Relaxed structures: Hg7SeSTe5

Biaxial strain was applied to Hg7SeSTe5 in the (001) plane. Positive strain is tensile. Indices refer to the conventional cell of the ordered crystal (Cm). The atoms and the rest of the lattice relaxed, so that the only stress is the imposed one.

Hg7SeSTe5 (Cm), relaxed in LDA (VASP):
{"group": "Cm", "cell": {"a": 19.335, "b": 4.476, "c": 10.93, "beta": 111.72}, "sites": [["Hg", "2a", 0.0048, 0, 0.9986], ["Hg", "2a", 0.068, 0.5, 0.6987], ["Hg", "2a", 0.1487, 0, 0.4203], ["Hg", "2a", 0.2247, 0.5, 0.1478], ["Hg", "2a", 0.2849, 0, 0.8854], ["Hg", "2a", 0.3474, 0.5, 0.5746], ["Hg", "2a", 0.4204, 0, 0.2749], ["S", "2a", 0.285, 0, 0.1169], ["Se", "2a", 0.2141, 0.5, 0.3839], ["Te", "2a", 0.0795, 0.5, 0.9616], ["Te", "2a", 0.1471, 0, 0.6748], ["Te", "2a", 0.3556, 0.5, 0.8331], ["Te", "2a", 0.4206, 0, 0.5305], ["Te", "2a", 0.4993, 0.5, 0.2489]]}

Hg7SeSTe5 (Cm), relaxed in SCAN (VASP):
{"group": "Cm", "cell": {"a": 19.464, "b": 4.512, "c": 11.017, "beta": 111.73}, "sites": [["Hg", "2a", 0.0045, 0, 0.9968], ["Hg", "2a", 0.0676, 0.5, 0.6948], ["Hg", "2a", 0.1476, 0, 0.422], ["Hg", "2a", 0.2207, 0.5, 0.1464], ["Hg", "2a", 0.2854, 0, 0.8866], ["Hg", "2a", 0.3503, 0.5, 0.5786], ["Hg", "2a", 0.4225, 0, 0.275], ["S", "2a", 0.2854, 0, 0.1182], ["Se", "2a", 0.2151, 0.5, 0.3864], ["Te", "2a", 0.0781, 0.5, 0.9588], ["Te", "2a", 0.1473, 0, 0.6762], ["Te", "2a", 0.3553, 0.5, "5/6"], ["Te", "2a", 0.4208, 0, 0.5294], ["Te", "2a", 0.4996, 0.5, 0.2474]]}

Hg7SeSTe5 (Cm), -0.75% biaxial strain in the (001) plane, relaxed in LDA (VASP):
{"group": "Cm", "cell": {"a": 19.191, "b": 4.442, "c": 10.979, "beta": 111.34}, "sites": [["Hg", "2a", 0.0047, 0, 0.9988], ["Hg", "2a", 0.0677, 0.5, 0.6985], ["Hg", "2a", 0.1483, 0, 0.4208], ["Hg", "2a", 0.2242, 0.5, 0.1486], ["Hg", "2a", 0.2846, 0, 0.8867], ["Hg", "2a", 0.3469, 0.5, 0.5755], ["Hg", "2a", 0.42, 0, 0.2754], ["S", "2a", 0.2851, 0, 0.1167], ["Se", "2a", 0.2144, 0.5, 0.3838], ["Te", "2a", 0.0801, 0.5, 0.9604], ["Te", "2a", 0.148, 0, 0.6745], ["Te", "2a", 0.3558, 0.5, 0.8327], ["Te", "2a", 0.4207, 0, 0.5298], ["Te", "2a", 0.4996, 0.5, 0.2479]]}

Hg7SeSTe5 (Cm), -0.75% biaxial strain in the (001) plane, relaxed in SCAN (VASP):
{"group": "Cm", "cell": {"a": 19.317, "b": 4.478, "c": 11.063, "beta": 111.38}, "sites": [["Hg", "2a", 0.0046, 0, 0.9973], ["Hg", "2a", 0.0676, 0.5, 0.6947], ["Hg", "2a", 0.147, 0, 0.4218], ["Hg", "2a", 0.2205, 0.5, 0.1465], ["Hg", "2a", 0.2854, 0, 0.8879], ["Hg", "2a", 0.349, 0.5, 0.579], ["Hg", "2a", 0.4223, 0, 0.2775], ["S", "2a", 0.2855, 0, 0.1179], ["Se", "2a", 0.2151, 0.5, 0.3855], ["Te", "2a", 0.0787, 0.5, 0.9576], ["Te", "2a", 0.1483, 0, 0.6755], ["Te", "2a", 0.3557, 0.5, 0.8329], ["Te", "2a", 0.4208, 0, 0.5296], ["Te", "2a", 0.4996, 0.5, 0.2463]]}

Hg7SeSTe5 (Cm), +0.75% biaxial strain in the (001) plane, relaxed in LDA (VASP):
{"group": "Cm", "cell": {"a": 19.481, "b": 4.509, "c": 10.882, "beta": 112.09}, "sites": [["Hg", "2a", 0.0049, 0, 0.9985], ["Hg", "2a", 0.0683, 0.5, 0.6989], ["Hg", "2a", 0.1491, 0, 0.42], ["Hg", "2a", 0.2251, 0.5, 0.1471], ["Hg", "2a", 0.2853, 0, 0.8842], ["Hg", "2a", 0.3478, 0.5, 0.5735], ["Hg", "2a", 0.4208, 0, 0.2743], ["S", "2a", 0.2849, 0, 0.117], ["Se", "2a", 0.2136, 0.5, 0.384], ["Te", "2a", 0.079, 0.5, 0.9628], ["Te", "2a", 0.1464, 0, 0.6751], ["Te", "2a", 0.3554, 0.5, 0.8335], ["Te", "2a", 0.4204, 0, 0.5312], ["Te", "2a", 0.499, 0.5, 0.2499]]}

Hg7SeSTe5 (Cm), +0.75% biaxial strain in the (001) plane, relaxed in SCAN (VASP):
{"group": "Cm", "cell": {"a": 19.609, "b": 4.546, "c": 10.971, "beta": 112.05}, "sites": [["Hg", "2a", 0.0049, 0, 0.9971], ["Hg", "2a", 0.0676, 0.5, 0.6951], ["Hg", "2a", 0.1481, 0, 0.4218], ["Hg", "2a", 0.2214, 0.5, 0.1456], ["Hg", "2a", 0.2854, 0, 0.8844], ["Hg", "2a", 0.3503, 0.5, 0.5775], ["Hg", "2a", 0.4227, 0, 0.2746], ["S", "2a", 0.2854, 0, 0.1181], ["Se", "2a", 0.2147, 0.5, 0.3865], ["Te", "2a", 0.0779, 0.5, 0.9603], ["Te", "2a", 0.1464, 0, 0.6764], ["Te", "2a", 0.3554, 0.5, 0.834], ["Te", "2a", 0.4206, 0, 0.5302], ["Te", "2a", 0.4993, 0.5, 0.2486]]}

Hg7SeSTe5 (Cm), +1.5% biaxial strain in the (001) plane, relaxed in LDA (VASP):
{"group": "Cm", "cell": {"a": 19.626, "b": 4.543, "c": 10.835, "beta": 112.46}, "sites": [["Hg", "2a", 0.005, 0, 0.9983], ["Hg", "2a", 0.0686, 0.5, 0.6993], ["Hg", "2a", 0.1495, 0, 0.4197], ["Hg", "2a", 0.2255, 0.5, 0.1463], ["Hg", "2a", 0.2856, 0, 0.8829], ["Hg", "2a", 0.3482, 0.5, 0.5724], ["Hg", "2a", 0.4211, 0, 0.2739], ["S", "2a", 0.2849, 0, 0.1171], ["Se", "2a", 0.2133, 0.5, 0.384], ["Te", "2a", 0.0785, 0.5, 0.9641], ["Te", "2a", 0.1456, 0, 0.6754], ["Te", "2a", 0.3552, 0.5, 0.8337], ["Te", "2a", 0.4204, 0, 0.532], ["Te", "2a", 0.4987, 0.5, 0.2509]]}

Hg7SeSTe5 (Cm), +1.5% biaxial strain in the (001) plane, relaxed in SCAN (VASP):
{"group": "Cm", "cell": {"a": 19.755, "b": 4.58, "c": 10.926, "beta": 112.39}, "sites": [["Hg", "2a", 0.0059, 0, 0.9987], ["Hg", "2a", 0.0675, 0.5, 0.6953], ["Hg", "2a", 0.1485, 0, 0.4212], ["Hg", "2a", 0.2228, 0.5, 0.1442], ["Hg", "2a", 0.2856, 0, 0.8814], ["Hg", "2a", 0.3498, 0.5, 0.5765], ["Hg", "2a", 0.4227, 0, 0.275], ["S", "2a", 0.2854, 0, 0.1174], ["Se", "2a", 0.2141, 0.5, 0.3857], ["Te", "2a", 0.0778, 0.5, 0.9619], ["Te", "2a", 0.1454, 0, 0.6762], ["Te", "2a", 0.3558, 0.5, 0.835], ["Te", "2a", 0.4201, 0, 0.5313], ["Te", "2a", 0.4988, 0.5, 0.2501]]}

Hg7SeSTe5 (Cm), +1.5% biaxial strain in the (001) plane, other dimensions held, relaxed in LDA (VASP):
{"group": "Cm", "cell": {"a": 19.626, "b": 4.543, "c": 10.953, "beta": 112.01}, "sites": [["Hg", "2a", 0.0043, 0, 0.9985], ["Hg", "2a", 0.0687, 0.5, 0.7004], ["Hg", "2a", 0.1489, 0, 0.4203], ["Hg", "2a", 0.2247, 0.5, 0.1471], ["Hg", "2a", 0.2856, 0, 0.8836], ["Hg", "2a", 0.3482, 0.5, 0.5723], ["Hg", "2a", 0.4205, 0, 0.274], ["S", "2a", 0.285, 0, 0.1163], ["Se", "2a", 0.2139, 0.5, 0.3845], ["Te", "2a", 0.0786, 0.5, 0.9635], ["Te", "2a", 0.1463, 0, 0.6756], ["Te", "2a", 0.3554, 0.5, 0.8324], ["Te", "2a", 0.4211, 0, 0.5315], ["Te", "2a", 0.4989, 0.5, 0.25]]}

Hg7SeSTe5 (Cm), +1.5% biaxial strain in the (001) plane, other dimensions held, relaxed in SCAN (VASP):
{"group": "Cm", "cell": {"a": 19.755, "b": 4.58, "c": 11.04, "beta": 112.01}, "sites": [["Hg", "2a", 0.005, 0, 0.9984], ["Hg", "2a", 0.0673, 0.5, 0.6964], ["Hg", "2a", 0.1484, 0, 0.4226], ["Hg", "2a", 0.2214, 0.5, 0.1458], ["Hg", "2a", 0.2853, 0, 0.8824], ["Hg", "2a", 0.3505, 0.5, 0.577], ["Hg", "2a", 0.422, 0, 0.2732], ["S", "2a", 0.2853, 0, 0.1168], ["Se", "2a", 0.2149, 0.5, 0.3868], ["Te", "2a", 0.0778, 0.5, 0.9613], ["Te", "2a", 0.1459, 0, 0.6764], ["Te", "2a", 0.3558, 0.5, 0.8337], ["Te", "2a", 0.4208, 0, 0.53], ["Te", "2a", 0.4994, 0.5, 0.2493]]}
